Computed properties of Nb2NP (Cm)

This crystal was derived from Nb2AsP (Cm; itself made from NbP by substitution) by replacing As by N.

r2SCAN: meta-GGA DFT (VASP), gave the structure
PBEsol: plane-wave DFT (VASP), relaxed for itself
SevenNet-l3i5: machine-learned potential, relaxed for itself

Computing times, on virtual CPUs of a shared Intel Xeon server
Method | k-points | One run
r2SCAN (VASP) | 12×12×6 | 3.5 min on 12 CPUs
PBEsol (VASP) | 12×12×6 | 2.6 min on 8 CPUs
LAK (VASP) | 12×12×6 | 8.6 min on 6 CPUs
SevenNet-l3i5 | n/a | under 1 s on 1 CPU
One run is the wall time to compute the 8-atom cell from scratch, at fixed geometry with those k-points, plus any analysis of its bands, orbitals and charges, which differs between methods.

The formation energy's elemental references include orthorhombic P.

The crystal is monoclinic (Cm). Its primitive cell in extended XYZ format, in Å:
8
Lattice="-5.7058 -1.5295 -0.104 -5.7058 1.5295 -0.104 1.6747 0 -6.1479" pbc="T T T"
P -8.815 0 -6.071
P -6.712 0 -3.752
N -7.476 0 -0.816
N -9.727 0 -2.951
Nb -4.382 0 -4.514
Nb -1.196 0 -5.58
Nb -5.352 0 -1.701
Nb -2.367 0 -2.235

At 0 K, SevenNet-l3i5 finds no imaginary vibration in a supercell of 64 atoms.

Property | r2SCAN | PBEsol | SevenNet-l3i5
Formation energy (eV/atom) | −0.973 | −0.976 | −0.792
Volume per atom (Å³) | 13.48 | 13.19 | 13.59
Bulk modulus (GPa) | n/a | n/a | 199

It has no band gap in r2SCAN.